Computed properties of SnZrGe2 (P3m1)

SnZrGe2 was derived from SnSiGe2 (P3m1; itself made from SiGe by substitution) by replacing Si by Zr.

How was it computed?
Structure relaxed by PBE in the program Quantum ESPRESSO. Relaxed separately: the machine-learned potential PET-OMAD-S.

Computing times, on virtual CPUs of a shared server
Method | k-points | One run
PBE (Quantum ESPRESSO) | 10×10×5 | 1.9 min on 2 CPUs
PET-OMAD-S | n/a | under 1 s on 1 CPU
One run is the wall time to compute the 4-atom cell from scratch, at fixed geometry with those k-points, plus any analysis of its bands, orbitals and charges, which differs between methods.

An atom moved by 0.9 Å as the cell relaxed, so its bonds may not be those that it was built with. The cell's proportions changed by 23% as it relaxed.

Where are the atoms?
The crystal is trigonal (P3m1). Its primitive cell in fractional coordinates:
a, b, c = 4.371, 4.371, 5.888 Å; α, β, γ = 90°, 90°, 120°
Zr 0 0 0.9662
Ge 0 0 0.4507
Ge 0.3333 0.6667 0.1569
Sn 0.3333 0.6667 0.6761

What does the calculation predict?
Property | Method and value
Formation energy (eV/atom) | PBE gives −0.071, PET-OMAD-S gives −0.094
Volume per atom (Å³) | PBE gives 24.35, PET-OMAD-S gives 22.39
Bulk modulus (GPa) | PET-OMAD-S gives 68

It has no band gap in PBE.

What is known of its stability?
At 0 K, PET-OMAD-S finds no imaginary vibration in a supercell of 32 atoms.